WVO4 (P21/c)

The starting structure is that of VO2 (P2_1/c), with 1/2 of the V replaced by W in one ordered arrangement.

PBE: plane-wave DFT (VASP), gave the structure
PET-OMat-S: machine-learned potential, relaxed for itself

Computing times, on virtual CPUs of a shared server
Method | k-points | One run
PBE (VASP) | 7×7×7 | 3.5 min on 8 CPUs
PET-OMat-S | n/a | under 1 s on 1 CPU
One run is the wall time to compute the 12-atom cell from scratch, at fixed geometry with those k-points, plus any analysis of its bands, orbitals and charges, which differs between methods.

The density of states is a broadened average over interpolated bands, and can be 20% or more from the value at the Fermi level itself. PBE often misses the gap of magnetic compounds like this one. Bulk WVO4 was computed with parallel spins. At its relaxed geometry under PBE, one antiparallel start ends about 35 meV per magnetic atom higher, and no other order was tried.

data_WVO4
_symmetry_space_group_name_H-M 'P21/c'
_symmetry_Int_Tables_number 14
_cell_length_a 5.569
_cell_length_b 4.732
_cell_length_c 5.61
_cell_angle_alpha 90
_cell_angle_beta 116.55
_cell_angle_gamma 90
loop_
_atom_site_label
_atom_site_fract_x
_atom_site_fract_y
_atom_site_fract_z
O1 0.8417 0.2004 0.1402
O2 0.358 0.2898 0.1597
V1 0 0 0.5
W1 0.5 0 0

At 0 K, PET-OMat-S finds no imaginary vibration in a supercell of 24 atoms.

Formation energy (eV/atom): PBE gives −2.139
Spin moment per atom (μB): PBE gives 0.39
Volume per atom (Å³): PBE gives 11.02, PET-OMat-S gives 11.52
Bulk modulus (GPa): PET-OMat-S gives 205
Density of states within 0.4 eV of E_F (states/eV per atom): PBE gives 0.55

It has no band gap in PBE, and the states at the Fermi level are mainly V d and W d.